Relaxed structures: TiTa2Nb2

Films of TiTa2Nb2 with (100) faces were cut to different thicknesses. Each has the bulk's composition, and bare surfaces. Indices refer to the conventional cell of the ordered crystal (C2/m). The in-plane lattice was held at the bulk's, and all atoms relaxed.

TiTa2Nb2 (C2/m), relaxed in PBEsol:
{"group": "C2/m", "cell": {"a": 13.504, "b": 4.599, "c": 2.826, "beta": 98.28}, "sites": [["Nb", "4i", 0.0986, 0.5, 0.4144], ["Ta", "4i", 0.1996, 0, 0.7747], ["Ti", "2a", 0, 0, 0]]}

TiTa2Nb2 (C2/m), relaxed in r2SCAN+SOC:
{"group": "C2/m", "cell": {"a": 13.599, "b": 4.647, "c": 2.85, "beta": 98.0}, "sites": [["Nb", "4i", 0.0988, 0.5, 0.4154], ["Ta", "4i", 0.2003, 0, 0.7708], ["Ti", "2a", 0, 0, 0]]}

The (100) surface of TiTa2Nb2 (C2/m), 6.7 Å film, relaxed in r2SCAN:
5
Lattice="4.6419 0 0 0 2.8478 0 0 0 18.3372" pbc="T T F"
Ta 2.321 0.075 6.678
Nb 0 1.041 7.771
Ti 2.321 1.869 9.169
Nb 0 2.696 10.567
Ta 2.321 0.814 11.659

The (100) surface of TiTa2Nb2 (C2/m), 6.7 Å film, relaxed in PBEsol:
5
Lattice="4.5988 0 0 0 2.8253 0 0 0 18.3372" pbc="T T F"
Ta 2.299 0.073 6.704
Nb 0 1.025 7.794
Ti 2.299 1.854 9.169
Nb 0 2.683 10.544
Ta 2.299 0.81 11.633

The (100) surface of TiTa2Nb2 (C2/m), 6.7 Å film, relaxed in r2SCAN+SOC:
5
Lattice="4.6462 0 0 0 2.8506 0 0 0 18.3372" pbc="T T F"
Ta 2.323 0.066 6.68
Nb 0 1.046 7.767
Ti 2.323 1.871 9.169
Nb 0 2.696 10.57
Ta 2.323 0.825 11.657

The (100) surface of TiTa2Nb2 (C2/m), 13.4 Å film, relaxed in r2SCAN:
10
Lattice="4.6419 0 0 0 2.8478 0 0 0 25.0205" pbc="T T F"
Ta 2.321 0.037 6.641
Nb 0 0.893 7.785
Ti 2.321 1.718 9.07
Nb 0 2.761 10.495
Ta 2.321 0.805 11.851
Ta 0 1.953 13.17
Nb 2.321 2.846 14.525
Ti 0 1.041 15.95
Nb 2.321 1.866 17.235
Ta 0 2.721 18.379

The (100) surface of TiTa2Nb2 (C2/m), 13.4 Å film, relaxed in PBEsol:
10
Lattice="4.5988 0 0 0 2.8253 0 0 0 25.0205" pbc="T T F"
Ta 2.299 0.067 6.698
Nb 0 0.934 7.83
Ti 2.299 1.759 9.115
Nb 0 2.77 10.511
Ta 2.299 0.818 11.845
Ta 0 1.919 13.175
Nb 2.299 2.793 14.51
Ti 0 0.978 15.905
Nb 2.299 1.803 17.19
Ta 0 2.67 18.322

The (100) surface of TiTa2Nb2 (C2/m), 13.4 Å film, relaxed in r2SCAN+SOC:
10
Lattice="4.6462 0 0 0 2.8506 0 0 0 25.0205" pbc="T T F"
Ta 2.323 0.033 6.652
Nb 0 0.895 7.79
Ti 2.323 1.718 9.079
Nb 0 2.762 10.499
Ta 2.323 0.804 11.853
Ta 0 1.957 13.167
Nb 2.323 2.85 14.522
Ti 0 1.043 15.942
Nb 2.323 1.866 17.231
Ta 0 2.728 18.368

The (100) surface of TiTa2Nb2 (C2/m), 20.0 Å film, relaxed in r2SCAN:
15
Lattice="4.6419 0 0 0 2.8478 0 0 0 31.7038" pbc="T T F"
Ta 2.321 0.02 6.624
Nb 0 0.878 7.758
Ti 2.321 1.702 9.052
Nb 0 2.721 10.474
Ta 2.321 0.769 11.815
Ta 0 1.892 13.145
Nb 2.321 2.729 14.527
Ti 0 0.89 15.852
Nb 2.321 1.899 17.177
Ta 0 2.736 18.559
Ta 2.321 1.011 19.889
Nb 0 1.906 21.229
Ti 2.321 0.077 22.652
Nb 0 0.901 23.946
Ta 2.321 1.76 25.08

The (100) surface of TiTa2Nb2 (C2/m), 20.0 Å film, relaxed in PBEsol:
15
Lattice="4.5988 0 0 0 2.8253 0 0 0 31.7038" pbc="T T F"
Ta 2.299 0.051 6.711
Nb 0 0.924 7.838
Ti 2.299 1.753 9.129
Nb 0 2.743 10.522
Ta 2.299 0.793 11.843
Ta 0 1.876 13.181
Nb 2.299 2.719 14.54
Ti 0 0.883 15.852
Nb 2.299 1.872 17.164
Ta 0 2.715 18.523
Ta 2.299 0.973 19.861
Nb 0 1.848 21.182
Ti 2.299 0.012 22.575
Nb 0 0.842 23.866
Ta 2.299 1.715 24.993

The (100) surface of TiTa2Nb2 (C2/m), 20.0 Å film, relaxed in r2SCAN+SOC:
15
Lattice="4.6462 0 0 0 2.8506 0 0 0 31.7038" pbc="T T F"
Ta 2.323 0.012 6.64
Nb 0 0.876 7.768
Ti 2.323 1.697 9.066
Nb 0 2.719 10.484
Ta 2.323 0.767 11.823
Ta 0 1.894 13.149
Nb 2.323 2.733 14.527
Ti 0 0.891 15.852
Nb 2.323 1.899 17.177
Ta 0 2.738 18.554
Ta 2.323 1.015 19.881
Nb 0 1.913 21.219
Ti 2.323 0.084 22.638
Nb 0 0.905 23.935
Ta 2.323 1.769 25.064
